Relaxed structures from a DFT study of Er on Al's site in Al2O3 (R-3c)

They can include metastable forms and reference structures, such as a clean host or a free molecule. Learned potentials proposed many of the starting structures, and made any amorphous part.

A periodic cell (Al31ErO48), relaxed in r2SCAN:
80
Lattice="-4.7595 -8.2436 0 -9.5189 0 0 -4.7595 -2.7479 -8.6638" pbc="T T T"
Al -9.525 -8.17 -8.451
Al -11.834 -4.153 -8.451
Al -7.201 -4.16 -8.451
Al -14.28 -8.243 -8.425
O -13.427 -9.587 -7.564
O -8.453 -9.35 -7.605
O -11.162 -8.377 -7.571
O -15.87 -8.308 -7.565
O -13.543 -6.832 -7.564
O -8.771 -6.719 -7.595
O -10.955 -5.531 -7.596
O -6.2 -5.473 -7.571
O -13.39 -4.493 -7.606
O -8.835 -4.234 -7.595
O -11.196 -2.629 -7.572
O -6.714 -2.641 -7.605
Er -4.761 -2.748 -7.019
Al -11.893 -6.88 -6.738
Al -7.134 -6.856 -6.738
Al -9.534 -2.747 -6.738
Al -9.521 -5.494 -6.259
Al -16.616 -9.565 -6.231
Al -11.965 -9.604 -6.231
Al -14.258 -5.559 -6.229
O -14.996 -9.724 -5.391
O -10.325 -9.698 -5.358
O -12.639 -8.122 -5.39
O -7.865 -8.11 -5.394
O -15.205 -6.883 -5.39
O -10.439 -6.871 -5.416
O -12.614 -5.62 -5.394
O -7.869 -5.601 -5.418
O -5.476 -4.088 -5.357
O -10.255 -4.01 -5.418
O -8.082 -2.753 -5.394
O -12.759 -2.696 -5.358
Al -14.279 -8.243 -4.553
Al -9.53 -8.242 -4.574
Al -11.895 -4.112 -4.572
Al -7.136 -4.13 -4.574
Al -11.899 -6.862 -4.083
Al -7.147 -6.871 -4.083
Al -9.515 -2.751 -4.084
Al -4.762 -2.746 -4.13
O -8.803 -6.976 -3.254
O -11.161 -5.374 -3.256
O -8.596 -4.133 -3.256
O -3.828 -4.106 -3.257
O -6.405 -2.875 -3.258
O -4.048 -1.258 -3.258
O -10.999 -8.227 -3.218
O -6.216 -8.241 -3.23
O -13.552 -6.982 -3.23
O -6.412 -5.409 -3.218
O -11.148 -2.845 -3.217
O -8.793 -1.259 -3.23
Al -9.52 -5.494 -2.413
Al -4.741 -5.483 -2.423
Al -7.141 -1.395 -2.424
Al -2.4 -1.36 -2.422
Al -14.28 -8.243 -1.917
Al -9.537 -8.238 -1.943
Al -11.887 -4.107 -1.943
Al -7.136 -4.138 -1.944
O -7.896 -8.36 -1.126
O -10.25 -6.753 -1.089
O -12.814 -5.468 -1.127
O -8.065 -5.498 -1.09
O -10.245 -4.233 -1.09
O -5.486 -4.231 -1.095
O -7.851 -2.655 -1.129
O -3.113 -2.633 -1.093
O -5.684 -1.377 -1.093
O -12.656 -8.348 -1.015
O -5.481 -6.785 -1.015
O -10.422 -1.352 -1.014
Al -7.195 -6.876 -0.246
Al -11.88 -6.815 -0.246
Al -9.483 -2.792 -0.246
Al -4.761 -2.748 -0.247

A periodic cell (Al31ErO48, charge +2), relaxed in r2SCAN:
80
Lattice="-4.7595 -8.2436 0 -9.5189 0 0 -4.7595 -2.7479 -8.6638" pbc="T T T"
Al -9.513 -8.165 -8.455
Al -7.238 -4.145 -8.479
Al -14.267 -8.185 -8.423
Al -11.693 -4.072 -8.428
O -11.059 -2.531 -7.657
O -8.417 -9.376 -7.636
O -11.153 -8.379 -7.558
O -15.861 -8.22 -7.605
O -8.742 -6.716 -7.613
O -13.532 -6.618 -7.561
O -10.938 -5.535 -7.599
O -8.839 -4.25 -7.607
O -6.864 -2.629 -7.616
O -13.444 -9.499 -7.542
O -6.109 -5.369 -7.548
Er -4.933 -2.677 -7.193
O -12.917 -4.075 -6.94
Al -11.872 -6.874 -6.716
Al -7.121 -6.812 -6.731
Al -9.485 -2.739 -6.746
Al -16.532 -9.496 -6.391
Al -9.513 -5.512 -6.27
Al -12.002 -9.587 -6.223
Al -14.263 -5.556 -6.089
O -12.665 -3.083 -5.799
O -10.298 -9.753 -5.401
O -15.032 -9.741 -5.394
O -7.847 -8.167 -5.423
O -12.659 -8.142 -5.377
O -15.214 -6.898 -5.371
O -10.43 -6.898 -5.424
O -7.865 -5.626 -5.423
O -10.234 -4.045 -5.417
O -8.1 -2.748 -5.382
O -12.616 -5.714 -5.303
O -5.518 -4.064 -5.338
Al -9.513 -8.272 -4.617
Al -7.197 -4.154 -4.554
Al -14.299 -8.271 -4.532
Al -11.827 -4.248 -4.533
Al -11.91 -6.926 -4.056
Al -7.151 -6.9 -4.076
Al -9.531 -2.761 -4.095
Al -4.92 -2.796 -4.076
O -4.05 -1.338 -3.368
O -8.805 -7.012 -3.273
O -3.844 -4.101 -3.309
O -11.196 -2.861 -3.281
O -11.001 -8.274 -3.222
O -6.227 -8.268 -3.215
O -13.569 -7.01 -3.193
O -11.169 -5.412 -3.237
O -6.436 -5.417 -3.209
O -8.623 -4.134 -3.229
O -6.49 -2.879 -3.206
O -8.825 -1.28 -3.2
Al -2.457 -1.375 -2.485
Al -9.521 -5.524 -2.426
Al -4.761 -5.485 -2.433
Al -7.18 -1.384 -2.384
Al -9.555 -8.233 -1.965
Al -11.913 -4.117 -1.962
Al -14.292 -8.236 -1.907
Al -7.157 -4.121 -1.905
O -7.911 -8.376 -1.172
O -12.835 -5.463 -1.152
O -10.239 -6.735 -1.125
O -8.085 -5.463 -1.065
O -10.275 -4.241 -1.113
O -5.488 -4.235 -1.1
O -3.087 -2.629 -1.111
O -5.662 -1.392 -1.117
O -12.652 -8.356 -0.974
O -5.497 -6.811 -0.963
O -7.886 -2.596 -0.999
O -10.362 -1.309 -0.905
Al -7.239 -6.864 -0.258
Al -11.863 -6.79 -0.313
Al -9.568 -2.839 -0.321
Al -4.747 -2.765 -0.255

A periodic cell (Al31ErO48, charge -2), relaxed in r2SCAN:
80
Lattice="-4.7595 -8.2436 0 -9.5189 0 0 -4.7595 -2.7479 -8.6638" pbc="T T T"
Al -9.522 -8.18 -8.474
Al -11.844 -4.165 -8.477
Al -7.209 -4.164 -8.476
Al -14.285 -8.251 -8.432
O -13.444 -9.589 -7.572
O -8.429 -9.308 -7.566
O -11.163 -8.385 -7.575
O -15.862 -8.308 -7.571
O -13.546 -6.856 -7.571
O -8.774 -6.719 -7.604
O -10.956 -5.544 -7.605
O -6.208 -5.481 -7.576
O -13.365 -4.553 -7.565
O -8.844 -4.242 -7.604
O -11.202 -2.64 -7.576
O -6.774 -2.649 -7.575
Er -4.765 -2.758 -7.014
Al -11.899 -6.892 -6.735
Al -7.133 -6.865 -6.735
Al -9.54 -2.752 -6.736
Al -9.525 -5.503 -6.284
Al -16.621 -9.565 -6.217
Al -11.977 -9.617 -6.219
Al -14.253 -5.572 -6.216
O -14.998 -9.734 -5.4
O -12.644 -8.131 -5.4
O -7.886 -8.1 -5.41
O -15.21 -6.893 -5.399
O -10.434 -6.872 -5.434
O -12.591 -5.627 -5.407
O -7.884 -5.608 -5.434
O -10.256 -4.032 -5.434
O -8.094 -2.786 -5.41
O -10.349 -9.683 -5.337
O -5.494 -4.134 -5.334
O -12.728 -2.7 -5.337
Al -9.538 -8.243 -4.574
Al -11.89 -4.123 -4.573
Al -7.146 -4.147 -4.573
Al -14.284 -8.251 -4.395
Al -4.765 -2.755 -4.156
Al -11.91 -6.87 -4.095
Al -7.148 -6.886 -4.095
Al -9.516 -2.754 -4.095
O -6.284 -8.255 -3.303
O -10.96 -8.227 -3.261
O -8.803 -6.972 -3.256
O -13.527 -6.933 -3.301
O -11.159 -5.391 -3.256
O -6.449 -5.386 -3.257
O -8.612 -4.143 -3.257
O -3.841 -4.124 -3.266
O -11.163 -2.897 -3.257
O -6.412 -2.871 -3.266
O -8.763 -1.32 -3.3
O -4.041 -1.27 -3.267
Al -4.765 -5.536 -2.47
Al -7.17 -1.366 -2.473
Al -2.359 -1.364 -2.471
Al -9.524 -5.503 -2.408
Al -9.534 -8.261 -1.952
Al -11.909 -4.117 -1.951
Al -7.133 -4.131 -1.951
O -12.432 -8.345 -1.171
O -5.604 -6.611 -1.16
O -10.533 -1.554 -1.161
O -7.892 -8.367 -1.129
Al -14.275 -8.254 -1.118
O -10.234 -6.762 -1.088
O -12.822 -5.488 -1.128
O -8.08 -5.488 -1.088
O -10.259 -4.26 -1.088
O -5.493 -4.204 -1.099
O -7.865 -2.656 -1.129
O -3.151 -2.665 -1.099
O -5.652 -1.405 -1.101
Al -4.766 -2.756 -0.258
Al -7.207 -6.875 -0.237
Al -11.873 -6.826 -0.234
Al -9.497 -2.808 -0.234

A periodic cell (Al31ErO48, charge -1, atomic moments summing to 0.7 μB), relaxed in r2SCAN:
80
Lattice="-4.7595 -8.2436 0 -9.5189 0 0 -4.7595 -2.7479 -8.6638" pbc="T T T"
Al -9.528 -8.179 -8.465
Al -11.84 -4.161 -8.465
Al -7.205 -4.169 -8.465
Al -14.284 -8.252 -8.424
O -13.439 -9.591 -7.562
O -8.433 -9.323 -7.602
O -11.169 -8.379 -7.571
O -15.866 -8.311 -7.562
O -13.546 -6.85 -7.562
O -8.778 -6.725 -7.593
O -10.957 -5.539 -7.594
O -6.21 -5.491 -7.571
O -13.377 -4.539 -7.603
O -8.838 -4.244 -7.593
O -11.193 -2.637 -7.572
O -6.761 -2.646 -7.605
Er -4.767 -2.76 -7.09
Al -11.899 -6.888 -6.732
Al -7.138 -6.868 -6.731
Al -9.536 -2.755 -6.732
Al -9.525 -5.503 -6.266
Al -16.622 -9.575 -6.231
Al -11.968 -9.614 -6.23
Al -14.261 -5.564 -6.231
O -15.001 -9.728 -5.379
O -10.337 -9.687 -5.356
O -12.648 -8.136 -5.38
O -7.865 -8.115 -5.387
O -15.203 -6.892 -5.38
O -10.441 -6.874 -5.419
O -12.615 -5.638 -5.387
O -7.879 -5.613 -5.418
O -5.497 -4.119 -5.356
O -10.254 -4.024 -5.419
O -8.094 -2.76 -5.388
O -12.739 -2.708 -5.358
Al -9.534 -8.248 -4.575
Al -11.897 -4.123 -4.575
Al -7.143 -4.14 -4.575
Al -14.284 -8.251 -4.488
Al -4.764 -2.756 -4.172
Al -11.911 -6.876 -4.077
Al -7.143 -6.885 -4.077
Al -9.519 -2.751 -4.076
O -8.801 -6.979 -3.253
O -11.165 -5.391 -3.253
O -8.608 -4.139 -3.253
O -3.84 -4.122 -3.268
O -6.409 -2.874 -3.269
O -4.045 -1.271 -3.269
O -10.977 -8.235 -3.241
O -6.219 -8.245 -3.211
O -13.551 -6.994 -3.211
O -6.433 -5.396 -3.241
O -11.163 -2.879 -3.24
O -8.803 -1.269 -3.211
Al -9.524 -5.503 -2.407
Al -4.761 -5.494 -2.434
Al -7.138 -1.39 -2.435
Al -2.395 -1.383 -2.435
Al -9.537 -8.253 -1.948
Al -11.899 -4.117 -1.947
Al -7.137 -4.139 -1.948
Al -14.282 -8.251 -1.706
O -12.509 -8.36 -1.106
O -7.903 -8.371 -1.13
O -10.243 -6.76 -1.088
O -5.557 -6.664 -1.103
O -12.817 -5.475 -1.13
O -8.077 -5.497 -1.088
O -10.253 -4.253 -1.088
O -5.492 -4.212 -1.096
O -7.855 -2.666 -1.131
O -3.142 -2.658 -1.095
O -10.505 -1.487 -1.104
O -5.661 -1.399 -1.096
Al -7.202 -6.881 -0.247
Al -11.88 -6.826 -0.247
Al -9.493 -2.802 -0.247
Al -4.765 -2.756 -0.246

A periodic cell (Al31ErO48, charge +1, atomic moments summing to 0.9 μB), relaxed in r2SCAN:
80
Lattice="-4.7595 -8.2436 0 -9.5189 0 0 -4.7595 -2.7479 -8.6638" pbc="T T T"
Al -9.523 -8.158 -8.457
Al -11.824 -4.161 -8.452
Al -7.196 -4.165 -8.453
Al -14.27 -8.248 -8.449
O -13.423 -9.591 -7.558
O -8.434 -9.34 -7.609
O -11.156 -8.381 -7.57
O -13.54 -6.835 -7.555
O -8.766 -6.72 -7.593
O -10.948 -5.533 -7.593
O -6.194 -5.476 -7.569
O -13.389 -4.502 -7.6
O -8.824 -4.235 -7.593
O -11.195 -2.631 -7.567
O -6.703 -2.637 -7.606
O -15.866 -8.314 -7.545
Er -4.741 -2.745 -7.007
Al -11.877 -6.881 -6.732
Al -7.138 -6.845 -6.729
Al -9.529 -2.759 -6.731
Al -9.515 -5.497 -6.255
Al -16.594 -9.573 -6.213
Al -11.963 -9.599 -6.225
Al -14.255 -5.569 -6.23
O -14.98 -9.728 -5.385
O -10.317 -9.707 -5.358
O -12.635 -8.121 -5.389
O -7.858 -8.116 -5.398
O -15.202 -6.889 -5.391
O -10.433 -6.876 -5.415
O -12.611 -5.623 -5.397
O -7.863 -5.603 -5.413
O -5.472 -4.09 -5.355
O -10.248 -4.013 -5.415
O -8.073 -2.755 -5.398
O -12.757 -2.701 -5.355
Al -9.519 -8.241 -4.568
Al -11.885 -4.122 -4.567
Al -7.143 -4.128 -4.568
Al -14.272 -8.245 -4.544
Al -11.893 -6.865 -4.078
Al -7.14 -6.875 -4.078
Al -9.508 -2.751 -4.076
Al -4.754 -2.745 -4.108
O -8.795 -6.98 -3.254
O -11.157 -5.378 -3.254
O -8.588 -4.134 -3.253
O -3.821 -4.11 -3.26
O -6.399 -2.878 -3.256
O -4.039 -1.26 -3.257
O -10.99 -8.233 -3.221
O -6.209 -8.243 -3.229
O -13.544 -6.986 -3.227
O -6.4 -5.41 -3.219
O -11.141 -2.846 -3.216
O -8.785 -1.262 -3.227
Al -9.514 -5.498 -2.424
Al -4.728 -5.484 -2.424
Al -7.134 -1.398 -2.421
Al -2.393 -1.362 -2.421
Al -14.274 -8.247 -1.92
Al -9.526 -8.245 -1.941
Al -11.882 -4.109 -1.94
Al -7.128 -4.137 -1.94
O -7.887 -8.361 -1.123
O -10.244 -6.758 -1.091
O -12.804 -5.474 -1.124
O -8.058 -5.502 -1.09
O -10.24 -4.239 -1.087
O -5.478 -4.231 -1.096
O -7.849 -2.66 -1.121
O -3.105 -2.634 -1.092
O -5.678 -1.378 -1.092
O -12.655 -8.358 -1.012
O -5.469 -6.787 -1.009
O -10.419 -1.35 -1.013
Al -7.181 -6.877 -0.258
Al -11.873 -6.838 -0.269
Al -9.491 -2.786 -0.259
Al -4.753 -2.746 -0.25

A periodic cell (Al75ErO114), relaxed in r2SCAN:
190
Lattice="7.1392 9.6176 4.3319 11.8987 -1.3739 -4.3319 -4.7595 10.9915 -4.3319" pbc="T T T"
O 8.021 7.868 -7.61
O 5.181 9.729 -7.61
O 8.213 11.257 -7.61
Er 7.139 9.616 -7.022
Al 7.155 6.804 -6.228
Al 4.693 11.011 -6.228
Al 9.567 11.038 -6.228
O 8.797 4.221 -5.403
O 6.211 5.471 -5.403
O 10.98 5.496 -5.419
O 8.805 6.739 -5.398
O 4.027 6.755 -5.414
O 6.416 8.275 -5.351
O 1.648 8.351 -5.418
O 11.173 8.354 -5.414
O 3.812 9.613 -5.398
O 8.662 9.664 -5.351
O 1.635 10.88 -5.403
O 6.336 10.914 -5.351
O 11.193 10.887 -5.403
O 4.011 12.495 -5.403
O 8.798 12.5 -5.398
O 6.215 13.743 -5.414
O 10.983 13.752 -5.404
O 8.787 15.006 -5.418
Al 7.144 4.114 -4.563
Al 11.904 4.148 -4.575
Al 0.019 8.225 -4.575
Al 4.759 8.233 -4.561
Al 9.527 8.25 -4.561
Al 2.37 12.365 -4.562
Al 7.129 12.37 -4.561
Al 11.902 12.374 -4.562
Al 9.493 16.48 -4.575
Al 11.894 1.455 -4.118
Al 4.759 5.489 -4.087
Al 9.518 5.496 -4.087
Al -2.308 9.58 -4.118
Al 2.38 9.618 -4.086
Al 7.139 9.617 -4.114
Al 11.903 9.621 -4.087
Al 4.753 13.742 -4.087
Al 9.518 13.738 -4.087
Al 11.829 17.817 -4.118
O 12.635 2.907 -3.257
O 3.11 5.386 -3.252
O 12.626 5.401 -3.254
O 0.743 6.974 -3.254
O -1.42 8.213 -3.257
O 12.817 8.244 -3.252
O 5.489 15.222 -3.252
O 8.047 16.478 -3.254
O 10.201 17.732 -3.257
O 7.98 0.052 -3.228
O 10.249 1.251 -3.238
O 7.865 2.865 -3.246
O 5.681 4.119 -3.244
O 10.44 4.124 -3.249
O 7.866 5.387 -3.244
O 5.478 6.966 -3.228
O 10.249 6.982 -3.246
O 3.301 8.242 -3.246
O 8.066 8.249 -3.239
O 0.73 9.505 -3.249
O 5.49 9.498 -3.239
O 10.265 9.505 -3.228
O -1.662 11.107 -3.238
O 3.111 11.103 -3.244
O 7.86 11.105 -3.239
O 12.629 11.105 -3.244
O 0.928 12.365 -3.246
O 5.673 12.382 -3.228
O 10.439 12.363 -3.243
O 3.105 13.629 -3.244
O 7.866 13.629 -3.247
O 12.623 13.623 -3.246
O -1.566 13.671 -3.228
O 15.001 15.129 -3.228
O 10.245 15.223 -3.249
O 12.829 16.495 -3.238
Al 4.754 2.755 -2.403
Al 9.518 2.752 -2.401
Al 14.287 2.762 -2.41
Al -2.374 6.855 -2.41
Al 2.385 6.872 -2.407
Al 7.138 6.875 -2.406
Al 11.893 6.873 -2.408
Al 0.003 10.99 -2.401
Al 4.764 10.989 -2.406
Al 9.513 10.988 -2.406
Al 14.274 10.983 -2.403
Al 2.388 15.114 -2.403
Al 7.138 15.107 -2.407
Al 11.894 15.111 -2.401
Al 9.501 19.237 -2.41
Al 4.754 0.005 -1.927
Al 2.389 4.141 -1.94
Al 7.137 4.127 -1.921
Al 11.896 4.127 -1.928
Al 0.005 8.243 -1.928
Al 4.763 8.244 -1.923
Al 9.516 8.247 -1.922
Al 14.256 8.243 -1.94
Al 2.385 12.364 -1.92
Al 7.137 12.361 -1.923
Al 11.894 12.361 -1.921
Al 16.655 12.359 -1.927
Al 0.006 16.488 -1.927
Al 4.771 16.469 -1.94
Al 9.514 16.482 -1.928
O 4.036 1.493 -1.082
O 1.466 2.779 -1.125
O 6.218 2.75 -1.078
O -0.728 4.02 -1.085
O 4.036 4.021 -1.088
O 8.788 4.016 -1.083
O 1.654 5.617 -1.087
O 6.412 5.613 -1.076
O 11.165 5.608 -1.089
O 15.92 5.604 -1.085
O 3.839 6.874 -1.079
O 8.596 6.874 -1.079
O 13.345 6.868 -1.087
O 1.652 8.135 -1.089
O 6.412 8.133 -1.074
O 11.164 8.132 -1.079
O 15.897 8.124 -1.124
O 4.034 9.727 -1.079
O 8.787 9.73 -1.074
O 13.536 9.729 -1.088
O 1.463 10.99 -1.083
O 6.216 10.989 -1.074
O 10.97 10.99 -1.077
O 15.726 10.993 -1.082
O 4.034 12.249 -1.076
O 8.785 12.251 -1.079
O 13.545 12.254 -1.078
O 1.652 13.848 -1.078
O 6.413 13.846 -1.079
O 11.165 13.846 -1.083
O 3.843 15.102 -1.089
O 8.598 15.109 -1.089
O 1.654 16.367 -1.082
O 6.416 16.367 -1.087
O 4.053 17.949 -1.125
O 6.224 19.229 -1.085
Al 2.408 1.431 -0.243
Al 4.761 5.503 -0.241
Al 9.518 5.498 -0.247
Al 2.381 9.617 -0.247
Al 7.138 9.617 -0.239
Al 11.891 9.616 -0.241
Al 16.594 9.614 -0.243
Al 4.764 13.734 -0.241
Al 9.517 13.738 -0.247
Al 2.414 17.808 -0.243
Al 4.79 2.767 0.244
Al 2.379 6.873 0.236
Al 7.142 6.869 0.244
Al 11.895 6.868 0.236
Al 4.757 10.988 0.244
Al 9.517 10.995 0.244
Al 14.245 11.009 0.244
Al 2.38 15.076 0.244
Al 7.141 15.111 0.236
O 5.505 4.251 1.083
O 3.309 5.508 1.084
O 8.064 5.491 1.078
O 5.494 6.773 1.096
O 10.253 6.753 1.07
O 3.101 8.353 1.07
O 7.865 8.358 1.095
O 12.612 8.356 1.084
O 5.685 9.618 1.096
O 10.425 9.616 1.096
O 3.102 10.879 1.078
O 7.866 10.876 1.095
O 12.603 10.886 1.083
O 5.497 12.464 1.096
O 10.249 12.482 1.078
O 3.308 13.715 1.083
O 8.062 13.747 1.07
O 5.494 14.989 1.084
Al 9.517 8.224 1.915
Al 4.742 8.255 1.915
Al 7.156 12.374 1.915
Al 7.139 9.617 2.409
O 6.234 8.259 3.312
O 8.767 9.513 3.312
O 6.415 11.08 3.312

A periodic cell (Al31ErO48), relaxed in HSE06:
80
Lattice="-4.7595 -8.2436 0 -9.5189 0 0 -4.7595 -2.7479 -8.6638" pbc="T T T"
Al -9.52 -8.164 -8.454
Al -11.832 -4.16 -8.454
Al -7.208 -4.158 -8.454
Al -14.28 -8.242 -8.421
O -13.429 -9.586 -7.563
O -8.445 -9.343 -7.615
O -11.16 -8.378 -7.571
O -15.869 -8.306 -7.563
O -13.542 -6.833 -7.562
O -8.771 -6.714 -7.595
O -10.951 -5.532 -7.595
O -6.2 -5.471 -7.57
O -13.388 -4.503 -7.615
O -8.837 -4.234 -7.594
O -11.199 -2.63 -7.571
O -6.726 -2.637 -7.615
Er -4.761 -2.748 -7.043
Al -11.891 -6.882 -6.738
Al -7.133 -6.854 -6.737
Al -9.536 -2.747 -6.737
Al -9.52 -5.494 -6.259
Al -16.612 -9.562 -6.229
Al -11.971 -9.602 -6.229
Al -14.257 -5.564 -6.228
O -14.994 -9.724 -5.39
O -10.33 -9.694 -5.35
O -12.64 -8.121 -5.39
O -7.865 -8.109 -5.394
O -15.205 -6.885 -5.389
O -10.439 -6.871 -5.416
O -12.611 -5.622 -5.394
O -7.868 -5.603 -5.416
O -5.479 -4.097 -5.35
O -10.254 -4.011 -5.417
O -8.084 -2.754 -5.394
O -12.752 -2.694 -5.35
Al -14.279 -8.243 -4.551
Al -9.532 -8.242 -4.571
Al -11.893 -4.111 -4.57
Al -7.135 -4.131 -4.571
Al -11.899 -6.861 -4.084
Al -7.148 -6.871 -4.083
Al -9.514 -2.751 -4.084
Al -4.761 -2.746 -4.13
O -8.805 -6.975 -3.255
O -11.161 -5.371 -3.256
O -8.594 -4.134 -3.256
O -3.825 -4.105 -3.256
O -6.405 -2.876 -3.256
O -4.051 -1.255 -3.256
O -11 -8.226 -3.215
O -6.215 -8.242 -3.23
O -13.552 -6.981 -3.23
O -6.414 -5.409 -3.215
O -11.145 -2.844 -3.214
O -8.793 -1.257 -3.23
Al -9.52 -5.494 -2.411
Al -4.739 -5.482 -2.424
Al -7.14 -1.397 -2.423
Al -2.402 -1.36 -2.423
Al -14.279 -8.242 -1.92
Al -9.539 -8.238 -1.945
Al -11.887 -4.106 -1.944
Al -7.134 -4.14 -1.944
O -7.899 -8.361 -1.131
O -10.252 -6.752 -1.089
O -12.813 -5.466 -1.131
O -8.067 -5.5 -1.088
O -10.243 -4.234 -1.089
O -5.483 -4.234 -1.092
O -7.849 -2.659 -1.133
O -3.112 -2.63 -1.092
O -5.686 -1.378 -1.091
O -12.657 -8.35 -1.014
O -5.48 -6.786 -1.014
O -10.422 -1.351 -1.013
Al -7.199 -6.878 -0.247
Al -11.878 -6.812 -0.246
Al -9.481 -2.794 -0.247
Al -4.76 -2.747 -0.245

A periodic cell (Al31ErO48, charge -1, net moment 1 μB), relaxed in HSE06:
80
Lattice="-4.7595 -8.2436 0 -9.5189 0 0 -4.7595 -2.7479 -8.6638" pbc="T T T"
Al -9.528 -8.174 -8.469
Al -11.835 -4.165 -8.469
Al -7.211 -4.171 -8.469
Al -14.284 -8.251 -8.422
O -13.442 -9.589 -7.559
O -8.433 -9.322 -7.604
O -11.167 -8.383 -7.567
O -15.864 -8.31 -7.559
O -13.547 -6.853 -7.558
O -8.777 -6.723 -7.595
O -10.956 -5.54 -7.595
O -6.207 -5.486 -7.568
O -13.375 -4.54 -7.604
O -8.84 -4.244 -7.594
O -11.199 -2.637 -7.568
O -6.763 -2.647 -7.607
Er -4.766 -2.758 -7.085
Al -11.898 -6.889 -6.732
Al -7.137 -6.866 -6.732
Al -9.538 -2.754 -6.732
Al -9.525 -5.503 -6.267
Al -16.618 -9.572 -6.225
Al -11.973 -9.611 -6.225
Al -14.261 -5.57 -6.225
O -14.997 -9.729 -5.378
O -10.338 -9.689 -5.355
O -12.649 -8.132 -5.378
O -7.868 -8.114 -5.391
O -15.206 -6.896 -5.378
O -10.442 -6.875 -5.422
O -12.613 -5.635 -5.39
O -7.878 -5.614 -5.422
O -5.494 -4.118 -5.355
O -10.254 -4.024 -5.422
O -8.093 -2.764 -5.391
O -12.741 -2.706 -5.355
Al -9.538 -8.248 -4.574
Al -11.895 -4.12 -4.574
Al -7.141 -4.143 -4.574
Al -14.284 -8.251 -4.477
Al -4.765 -2.755 -4.17
Al -11.909 -6.872 -4.077
Al -7.146 -6.884 -4.077
Al -9.518 -2.753 -4.077
O -8.803 -6.979 -3.253
O -11.164 -5.387 -3.254
O -8.606 -4.141 -3.254
O -3.837 -4.121 -3.269
O -6.41 -2.876 -3.269
O -4.046 -1.268 -3.269
O -10.977 -8.234 -3.24
O -6.226 -8.244 -3.217
O -13.547 -6.988 -3.217
O -6.434 -5.395 -3.239
O -11.162 -2.879 -3.239
O -8.8 -1.275 -3.217
Al -9.524 -5.503 -2.406
Al -4.76 -5.496 -2.437
Al -7.14 -1.39 -2.438
Al -2.394 -1.381 -2.437
Al -9.537 -8.254 -1.949
Al -11.9 -4.117 -1.948
Al -7.136 -4.139 -1.948
Al -14.282 -8.252 -1.703
O -12.511 -8.362 -1.105
O -7.903 -8.371 -1.132
O -10.243 -6.761 -1.087
O -5.555 -6.666 -1.102
O -12.818 -5.476 -1.132
O -8.077 -5.497 -1.087
O -10.253 -4.253 -1.087
O -5.49 -4.213 -1.097
O -7.854 -2.666 -1.133
O -3.142 -2.657 -1.097
O -10.505 -1.485 -1.101
O -5.662 -1.401 -1.097
Al -7.205 -6.881 -0.246
Al -11.878 -6.824 -0.246
Al -9.491 -2.805 -0.245
Al -4.765 -2.756 -0.247

A periodic cell (Al31ErO48, charge -2), relaxed in HSE06:
80
Lattice="-4.7595 -8.2436 0 -9.5189 0 0 -4.7595 -2.7479 -8.6638" pbc="T T T"
Al -9.525 -8.179 -8.477
Al -11.843 -4.165 -8.48
Al -7.209 -4.166 -8.48
Al -14.284 -8.252 -8.432
O -13.447 -9.588 -7.57
O -8.423 -9.297 -7.565
O -11.164 -8.387 -7.573
O -15.859 -8.306 -7.57
O -13.547 -6.86 -7.569
O -8.775 -6.72 -7.605
O -10.955 -5.543 -7.606
O -6.206 -5.48 -7.574
O -13.359 -4.564 -7.561
O -8.844 -4.242 -7.605
O -11.204 -2.638 -7.575
O -6.785 -2.65 -7.573
Er -4.764 -2.758 -7.018
Al -11.899 -6.893 -6.737
Al -7.134 -6.864 -6.737
Al -9.542 -2.752 -6.737
Al -9.525 -5.503 -6.285
Al -16.614 -9.56 -6.213
Al -11.984 -9.613 -6.214
Al -14.253 -5.58 -6.211
O -14.992 -9.735 -5.401
O -12.646 -8.125 -5.4
O -7.889 -8.099 -5.41
O -15.215 -6.897 -5.4
O -10.435 -6.871 -5.435
O -12.589 -5.625 -5.409
O -7.883 -5.609 -5.435
O -10.254 -4.031 -5.435
O -8.093 -2.789 -5.412
O -10.354 -9.684 -5.33
O -5.49 -4.136 -5.33
O -12.727 -2.694 -5.33
Al -9.541 -8.241 -4.574
Al -11.887 -4.12 -4.572
Al -7.145 -4.149 -4.573
Al -14.284 -8.251 -4.391
Al -11.91 -6.867 -4.095
Al -7.151 -6.887 -4.095
Al -9.513 -2.755 -4.095
Al -4.765 -2.756 -4.149
O -6.287 -8.255 -3.309
O -10.962 -8.226 -3.26
O -8.806 -6.974 -3.257
O -13.526 -6.931 -3.307
O -11.158 -5.388 -3.257
O -6.449 -5.388 -3.257
O -8.608 -4.145 -3.258
O -3.837 -4.123 -3.265
O -11.162 -2.896 -3.257
O -6.412 -2.875 -3.265
O -8.762 -1.322 -3.306
O -4.045 -1.267 -3.266
Al -4.763 -5.537 -2.473
Al -7.173 -1.368 -2.477
Al -2.358 -1.362 -2.475
Al -9.524 -5.503 -2.409
Al -9.535 -8.262 -1.952
Al -11.909 -4.116 -1.951
Al -7.132 -4.132 -1.951
O -12.433 -8.344 -1.174
O -5.605 -6.613 -1.164
O -10.532 -1.555 -1.164
O -7.892 -8.368 -1.13
Al -14.276 -8.255 -1.104
O -10.235 -6.761 -1.089
O -12.822 -5.487 -1.129
O -8.08 -5.49 -1.089
O -10.258 -4.259 -1.088
O -5.492 -4.204 -1.101
O -7.864 -2.657 -1.13
O -3.151 -2.664 -1.101
O -5.654 -1.406 -1.102
Al -4.766 -2.756 -0.26
Al -7.209 -6.876 -0.235
Al -11.872 -6.824 -0.233
Al -9.495 -2.81 -0.231
